Computed properties of GaSi2HS (P3m1)

The starting structure is a calculated one from the Alexandria database (agm002085601).

How was it computed?
We optimised the atoms and lattice with plane-wave r2SCAN+rVV10 in VASP, keeping the symmetry. We then ran the hybrid HSE06 (VASP) on the result.

Computing times, on virtual CPUs of a shared Intel Xeon server
Method | k-points | One run
r2SCAN+rVV10 (VASP) | 8×8×4 | not given
TASK (GPAW) | 8×8×4 | 42 s on 2 CPUs
PBE0 (VASP) | 5×5×2 | not given
HSE06 (VASP) | 5×5×2 | not given
One run is the wall time to compute the 5-atom cell from scratch, at fixed geometry with those k-points, plus any analysis of its bands, orbitals and charges, which differs between methods.

The formation energy's elemental references include the S8 molecule. A mobility here is the drift mobility that phonons alone allow, with no impurities, defects or alloy disorder; a Hall mobility can be 0.6 to 2 times that. It is from the Boltzmann equation at the r2SCAN+rVV10 geometry, with bands fitted to a separate HSE06 run and spin–orbit coupling added. The phonons and couplings are PBEsol's, as the program for them takes no meta-GGA. The phonons are adjusted to match the speeds of sound and zone-centre vibrations of r2SCAN+rVV10 (VASP), and PBEsol's permittivity is lowered by a rule tuned to measured ones. In tests with r2SCAN the mobility was 0.7 to 1.2 times the highest measured one for the purest crystals (Si, Ge, GaAs and InP). Across 33 crystals this ratio was typically 1.3, as it was with PBEsol, and between 0.8 and 5 in four cases out of five. A change of under about 10% can be numerical.

Where are the atoms?
{"space_group": "P3m1 (No. 156)", "abc_angstrom": [3.746, 3.746, 7.896], "angles": [90, 90, 120], "sites": [["H", "1b", 0.3333, 0.6667, 0.5733], ["Si", "1a", 0, 0, 0.2841], ["Si", "1b", 0.3333, 0.6667, 0.3845], ["S", "1c", 0.6667, 0.3333, 0.8558], ["Ga", "1a", 0, 0, 0.9822]]}

What does the calculation predict?
Property | r2SCAN+rVV10 | HSE06
Band gap (eV) | 1.45 | 1.97
Formation energy (eV/atom) | −0.279 | n/a
Volume per atom (Å³) | 19.19 | n/a
Electron mobility at 300 K (mean over directions), in cm²/(V s) | 437 | n/a

In r2SCAN+rVV10 the gap is direct; the valence edge is mainly Si p; the conduction edge is mainly Ga s and S s. With a denser mesh of phonons and another sample of states, r2SCAN+rVV10 gives an electron mobility at 300 K (mean over directions) of 475 cm²/(V s). PBE0 typically makes a semiconductor's gap 0.5 eV too wide. The hybrid PBE0 in the program VASP disagrees on the band gap, giving 2.63 eV. All-electron LDA in the program FLEUR disagrees on the band gap, giving 0.92 eV.

What is known of its stability?
At 0 K, r2SCAN+rVV10 finds no imaginary vibration at the zone centre.